Crystal record: Cs2NbOCl5 (I4mm)

The starting structure is a calculated one from the Alexandria database (agm005167641).

How was it computed?
The geometry is from r2SCAN (our DFT code, 500 eV cutoff) under symmetry constraints. Values from the hybrid HSE06 (our DFT code), PBEsol (our DFT code) and the machine-learned potential MACE-MPA-0 follow a separate relaxation.

Computing times, on virtual CPUs of a shared AMD EPYC server
Method | k-points | One run
r2SCAN (our DFT code) | 5×5×5 | 52 s on 1 CPU
PBEsol (our DFT code) | 5×5×5 | 32 s on 1 CPU
r2SCAN+D3(BJ)-ATM (our DFT code) | 5×5×5 | 30 s on 1 CPU
mBEEF (VASP) | 5×5×5 | not given
HSE06 (our DFT code) | 3×3×3 | 63 s on 1 CPU
HISS (our DFT code) | 3×3×3 | 73 s on 1 CPU
MACE-MPA-0 | n/a | under 1 s on 1 CPU
One run is the wall time to compute the 9-atom cell from scratch, at fixed geometry with those k-points, plus any analysis of its bands, orbitals and charges, which differs between methods. Semilocal runs correct the energies, forces and stresses of HSE06 (our DFT code) and HISS (our DFT code) for a coarse k-mesh, and a single run's time leaves them out.

The HSE06 k-mesh is coarse, which can put its gap about 0.05 eV off.

Where are the atoms?
Tetragonal, I4mm (No. 107), with a = 7.139 Å, c = 10.780 Å
O 2a (0, 0, 0.0717)
Cl 2a (0, 0, 0.4777), 8c (0.239, 0.239, 0.2516)
Nb 2a (0, 0, 0.2312)
Cs 4b (0, 1/2, 0.0004)

Nb has 5 Cl at 2.42 to 2.66 and 1 O at 1.72 Å.

What does the calculation predict?
Property | r2SCAN | HSE06 | PBEsol | MACE-MPA-0
Band gap (eV) | 2.45 | 3.47 | 2.09 | n/a
Formation energy (eV/atom) | −2.149 | −1.995 | −1.935 | −1.964
Volume per atom (Å³) | 30.52 | 32.01 | 29.27 | 33.22
Harmonic-mean electron mass (m_e) | 1.924 | 1.988 | 1.594 | n/a
Harmonic-mean hole mass (m_e) | 1.91 | 2.08 | 1.70 | n/a
Mean electronic permittivity | 2.80 | n/a | 3.07 | n/a

In r2SCAN the gap is indirect; the valence edge is mainly Cl p; the conduction edge is mainly Nb d. Local-orbital LDA in the program SIESTA disagrees on the volume per atom, giving 25.99 Å³.

What has been measured?
A sample of this composition has been made, with a cell that fits Fm-3m (quoted by Brown, 1964).

What is known of its stability?
At 0 K, r2SCAN finds a vibration that is very soft or unstable.